Hexagonal Hf4InSnN2 from first principles

The starting structure is a calculated one from the Open Quantum Materials Database.

Method
The geometry is from r2SCAN (500 eV cutoff) under symmetry constraints. Values from PBEsol and the machine-learned potential PET-OMat-S follow a separate relaxation.

Computing times, on virtual CPUs of a shared AMD EPYC server
Method | k-points | One run
r2SCAN | 15×15×3 | 97 s on 1 CPU
PBEsol | 15×15×3 | 59 s on 1 CPU
r2SCAN+SOC | 15×15×3 | 2 min on 2 CPUs
HSE06 | 12×12×3 | 42 s on 12 CPUs
HSEsol | 12×12×3 | 50 s on 8 CPUs
PET-OMat-S | n/a | under 1 s on 1 CPU
One run is the wall time to compute the 8-atom cell from scratch, at fixed geometry with those k-points, plus any analysis of its bands, orbitals and charges, which differs between methods.

The resistivity is only the part that phonons cause in a perfect, ordered crystal, by the Boltzmann equation with harmonic phonons and no thermal expansion. In tests, half of 74 compounds measured 1.1 to 2 times r2SCAN's value, or 1.2 to 2.1 times PBEsol's, in part from their defects. A quarter measured more, carbides often several times as much, and a few about a third less than was computed. Spin-orbit coupling is left out, and can matter with Hf: in tests with Ta, W, Re, Ir and Pt, leaving it out put the resistivity 4 to 36% low. The mean over directions is the inverse of the mean conductivity, and is near a polycrystal's value.

Structure
The crystal is hexagonal (P-6m2). Its primitive cell in POSCAR format:
Hf4InSnN2
1.0
3.2404 0 0
-1.6202 2.8063 0
0 0 14.6567
N In Sn Hf
2 1 1 4
Direct
0.6667 0.3333 0.251
0.6667 0.3333 0.749
0 0 0
0.3333 0.6667 0.5
0 0 0.3381
0 0 0.6619
0.3333 0.6667 0.1671
0.3333 0.6667 0.8329

Stability
At 0 K, r2SCAN finds no imaginary vibration in a supercell of 400 atoms.

Properties
Method | Formation energy (eV/atom) | Volume per atom (Å³) | Resistivity from phonons at 300 K (mean over directions), in μΩ cm | Bulk modulus (GPa)
r2SCAN | −1.110 | 16.66 | 25.5 | n/a
PBEsol | −1.140 | 16.35 | 22.1 | 160
PET-OMat-S | −1.059 | 16.88 | n/a | 144

It has no band gap in r2SCAN, and the states at the Fermi level are mainly Hf d. It has none in HSE06 or HSEsol either.